Relaxed structures: CuAl5S8

One point defect at a time was put into CuAl5S8: Al vacancy (6-fold site); S-on-Al antisite (6-fold site); S vacancy (next to 3 Al and 1 Cu). The perfect cell has 28 atoms. Its lattice was held, and the atoms relaxed.

CuAl5S8 (F-43m), relaxed in PBE (VASP):
{"group": "F-43m", "cell": {"a": 10.016}, "sites": [["Al", "4b", 0, 0, 0.5], ["Al", "16e", 0.1182, 0.1182, 0.1182], ["Cu", "4d", 0.25, 0.25, 0.75], ["S", "16e", 0.1182, 0.1182, 0.8818], ["S", "16e", 0.1335, 0.1335, 0.3665]]}

A neutral Al vacancy (6-fold site) in CuAl5S8 (F-43m), 28-atom cell, spin-polarized, relaxed in PBE (VASP):
27
Lattice="5.008 -5.008 0 5.008 5.008 0 0 0 10.0161" pbc="T T T"
Al 4.965 0.043 0.006
Al 3.813 -3.813 1.207
Al 1.193 -1.193 1.22
S 1.183 1.181 1.184
S 3.827 3.825 1.184
S 3.66 -1.339 1.344
S 6.347 1.348 1.344
Cu 2.533 2.475 2.554
S 3.646 -3.646 3.638
S 1.294 -1.294 3.697
Al 3.761 -1.174 3.835
S 6.168 -1.16 3.796
S 3.831 1.177 3.818
Al 6.182 1.247 3.835
Al 4.93 -4.93 5.092
S 3.847 -1.238 6.172
Al 6.247 -1.239 6.206
S 6.246 1.161 6.172
S 6.318 -3.662 6.331
S 8.67 -1.31 6.331
Cu 2.536 -2.536 7.462
S 6.334 -1.326 8.695
S 3.683 1.325 8.695
S 1.206 -1.206 8.842
Al 1.275 1.195 8.754
Al 3.813 3.733 8.754
S 3.851 -3.851 8.859

A neutral S-on-Al antisite (6-fold site) in CuAl5S8 (F-43m), 28-atom cell, relaxed in PBE (VASP):
28
Lattice="5.008 -5.008 0 5.008 5.008 0 0 0 10.0161" pbc="T T T"
Al 4.979 0.029 0
Al 3.831 -3.831 1.189
Al 1.184 -1.184 1.199
S 1.193 1.18 1.206
S 3.828 3.815 1.206
S 3.663 -1.324 1.349
S 6.332 1.345 1.349
Cu 7.508 -2.5 2.536
S 3.675 -3.675 3.61
S 1.323 -1.323 3.698
Al 3.816 -1.261 3.808
S 6.179 -1.171 3.817
S 3.836 1.172 3.84
Al 6.269 1.192 3.808
Al 4.961 -4.961 5.035
S 3.843 1.165 5.978
S 3.855 -1.302 6.168
Al 6.219 -1.211 6.2
S 6.31 1.153 6.168
S 6.193 -3.622 6.357
S 8.63 -1.185 6.357
Cu 2.522 -2.522 7.516
S 6.336 -1.328 8.699
S 3.658 1.35 8.731
S 1.184 -1.184 8.842
Al 1.217 1.189 8.837
Al 3.819 3.791 8.837
S 3.831 -3.831 8.879

A neutral S vacancy (next to 3 Al and 1 Cu) in CuAl5S8 (F-43m), 28-atom cell, relaxed in PBE (VASP):
27
Lattice="5.008 -5.008 0 5.008 5.008 0 0 0 10.0161" pbc="T T T"
Al 4.978 0.03 0.019
Al 3.834 -3.834 1.227
Al 1.205 -1.205 1.221
S 1.195 1.163 1.232
S 3.845 3.813 1.232
S 3.679 -1.316 1.397
S 6.324 1.329 1.397
Cu 7.409 -2.401 2.442
S 3.659 -3.659 3.684
S 1.327 -1.327 3.703
S 6.18 -1.172 3.848
Al 3.825 -1.179 3.867
Al 6.187 1.183 3.867
Al 4.987 -4.987 5.031
Al 3.803 1.205 5.589
S 3.805 -1.152 6.2
Al 6.174 -1.166 6.239
S 6.16 1.203 6.2
S 1.373 1.34 6.3
S 3.668 3.635 6.3
Cu 2.533 -2.533 7.538
S 6.344 -1.336 8.705
S 3.675 1.333 8.718
S 3.867 -3.867 8.853
S 1.208 -1.208 8.866
Al 1.263 1.164 8.859
Al 3.844 3.745 8.859
